Monoclinic Mg2Mn4Se4TeS from first principles

Mg2Mn4Se4TeS was modelled from MgZn2Se2Te (Imm2; itself made from ZnSe by substitution) by replacing 50% of the Te by S in an ordered pattern, then replacing Zn by Mn.

Method
VASP relaxed the cell in PBEsol, with PBE PAW potentials (Mg, S, Mn_pv, Se, Te), a 500 eV cutoff, Gaussian smearing of 0.02 eV. That geometry also served for the hybrid HSE06 (VASP). A copy was also relaxed with the machine-learned potential PET-OMat-S.

Computing times, on virtual CPUs of a shared Intel Xeon server
Method | k-points | One run
PBEsol (VASP) | 4×4×4 | not given
r2SCAN (GPAW) | 4×4×4 | 24 min on 8 CPUs
TASK (GPAW) | 4×4×4 | 25 min on 8 CPUs
HSE06 (VASP) | 2×2×2 | not given
M06-SX (VASP) | 2×2×2 | not given
PET-OMat-S | n/a | under 1 s on 1 CPU
One run is the wall time to compute the 12-atom cell from scratch, at fixed geometry with those k-points, plus any analysis of its bands, orbitals and charges, which differs between methods. Semilocal runs correct the energies, forces and stresses of HSE06 (VASP) and M06-SX (VASP) for a coarse k-mesh, and a single run's time leaves them out.

Spin-orbit coupling is left out of the properties listed below, though the crystal holds Te. The formation energy's elemental references include antiferromagnetic fcc Mn and the S8 molecule. The HSE06 k-mesh is coarse, which can put its gap about 0.1 eV off. The spins were started parallel, and another order may lie lower.

Structure
The crystal is monoclinic (Cm). Its primitive cell in extended XYZ format, in Å:
12
Lattice="4.1857 0 -5.8557 4.1887 0 5.8578 -2.0944 -6.2271 -2.9289" pbc="T T T"
Mg 8.221 0 0.056
Mg 4.348 0 0.011
Mn 4.18 -3.996 -0.1
Mn 4.187 -4.246 -5.797
Mn 6.282 -1.981 -2.868
Mn 2.085 -2.231 -3.029
Se 2.057 -4.153 -1.427
Se 6.315 -4.073 -1.433
Se 4.152 -2.074 1.502
Se 4.22 -2.154 -4.362
S 6.294 0 -1.491
Te 2.088 0 -1.55

Properties
Band gap (eV): PBEsol gives 0.24, HSE06 gives 2.07
Formation energy (eV/atom): PBEsol gives −0.499, PET-OMat-S gives −0.642
Spin moment per atom (μB): PBEsol gives 1.67, HSE06 gives 1.67
Volume per atom (Å³): PBEsol gives 25.45, PET-OMat-S gives 26.55
Bulk modulus (GPa): PET-OMat-S gives 47

The PBEsol gap is so narrow that the bands may be crossed or inverted.

Stability
At 0 K, PET-OMat-S finds no imaginary vibration at the zone centre.